Relaxed structures: Zr3Ti2Si3

In Zr3Ti2Si3, one Ti atom in 8 was replaced by Ag, Hf or W. All runs used one cell of 32 atoms, in which the atoms and the lattice relaxed.

Ag substituting for Ti in Zr3Ti2Si3 (P63/mcm), 1 in 8, relaxed in r2SCAN (VASP):
{"group": "P312", "cell": {"a": 7.797, "c": 10.703}, "sites": [["Ag", "1c", "1/3", "2/3", 0], ["Si", "6l", 0.001, 0.3983, 0.3757], ["Si", "6l", 0.3996, 0.009, 0.8705], ["Ti", "1d", "1/3", "2/3", 0.5], ["Ti", "1e", "2/3", "1/3", 0], ["Ti", "1f", "2/3", "1/3", 0.5], ["Ti", "2h", "1/3", "2/3", 0.2539], ["Ti", "2i", "2/3", "1/3", 0.2531], ["Zr", "6l", 0.0018, 0.2555, 0.1244], ["Zr", "6l", 0.2511, 0.0003, 0.6253]]}

Ag substituting for Ti in Zr3Ti2Si3 (P63/mcm), 1 in 8, relaxed in PBEsol (Quantum ESPRESSO):
{"group": "P312", "cell": {"a": 7.736, "c": 10.586}, "sites": [["Ag", "1c", "1/3", "2/3", 0], ["Si", "6l", 0.0009, 0.3995, 0.3756], ["Si", "6l", 0.4008, 0.0087, 0.8708], ["Ti", "1d", "1/3", "2/3", 0.5], ["Ti", "1e", "2/3", "1/3", 0], ["Ti", "1f", "2/3", "1/3", 0.5], ["Ti", "2h", "1/3", "2/3", 0.2542], ["Ti", "2i", "2/3", "1/3", 0.2531], ["Zr", "6l", 0.0017, 0.2537, 0.1244], ["Zr", "6l", 0.2496, 0.0001, 0.6255]]}

Hf substituting for Ti in Zr3Ti2Si3 (P63/mcm), 1 in 8, relaxed in r2SCAN (VASP):
{"group": "P312", "cell": {"a": 7.812, "c": 10.709}, "sites": [["Hf", "1c", "1/3", "2/3", 0], ["Si", "6l", 0.398, 0.0008, 0.3755], ["Si", "6l", 0.3981, 0.0032, 0.8717], ["Ti", "1d", "1/3", "2/3", 0.5], ["Ti", "1e", "2/3", "1/3", 0], ["Ti", "1f", "2/3", "1/3", 0.5], ["Ti", "2h", "1/3", "2/3", 0.2547], ["Ti", "2i", "2/3", "1/3", 0.2508], ["Zr", "6l", 0.0001, 0.2523, 0.6243], ["Zr", "6l", 0.0003, 0.2527, 0.1253]]}

Hf substituting for Ti in Zr3Ti2Si3 (P63/mcm), 1 in 8, relaxed in PBEsol (Quantum ESPRESSO):
{"group": "P312", "cell": {"a": 7.755, "c": 10.594}, "sites": [["Hf", "1c", "1/3", "2/3", 0], ["Si", "6l", 0.3992, 0.0007, 0.3755], ["Si", "6l", 0.3994, 0.0039, 0.8712], ["Ti", "1d", "1/3", "2/3", 0.5], ["Ti", "1e", "2/3", "1/3", 0], ["Ti", "1f", "2/3", "1/3", 0.5], ["Ti", "2h", "1/3", "2/3", 0.2547], ["Ti", "2i", "2/3", "1/3", 0.2511], ["Zr", "6l", 0, 0.2506, 0.6243], ["Zr", "6l", 0.0005, 0.2514, 0.1252]]}

W substituting for Ti in Zr3Ti2Si3 (P63/mcm), 1 in 8, relaxed in r2SCAN (VASP):
{"group": "P312", "cell": {"a": 7.782, "c": 10.629}, "sites": [["Si", "6l", 0.0003, 0.3978, 0.3744], ["Si", "6l", 0.0011, 0.399, 0.8771], ["Ti", "1d", "1/3", "2/3", 0.5], ["Ti", "1e", "2/3", "1/3", 0], ["Ti", "1f", "2/3", "1/3", 0.5], ["Ti", "2h", "1/3", "2/3", 0.248], ["Ti", "2i", "2/3", "1/3", 0.2492], ["W", "1c", "1/3", "2/3", 0], ["Zr", "6l", 0, 0.252, 0.1244], ["Zr", "6l", 0, 0.2525, 0.6253]]}

W substituting for Ti in Zr3Ti2Si3 (P63/mcm), 1 in 8, relaxed in PBEsol (Quantum ESPRESSO):
{"group": "P312", "cell": {"a": 7.724, "c": 10.521}, "sites": [["Si", "6l", 0.0003, 0.3989, 0.3746], ["Si", "6l", 0.0009, 0.3999, 0.8766], ["Ti", "1d", "1/3", "2/3", 0.5], ["Ti", "1e", "2/3", "1/3", 0], ["Ti", "1f", "2/3", "1/3", 0.5], ["Ti", "2h", "1/3", "2/3", 0.2485], ["Ti", "2i", "2/3", "1/3", 0.2493], ["W", "1c", "1/3", "2/3", 0], ["Zr", "6l", 0.0001, 0.2509, 0.6252], ["Zr", "6l", 0.0001, 0.2508, 0.1243]]}
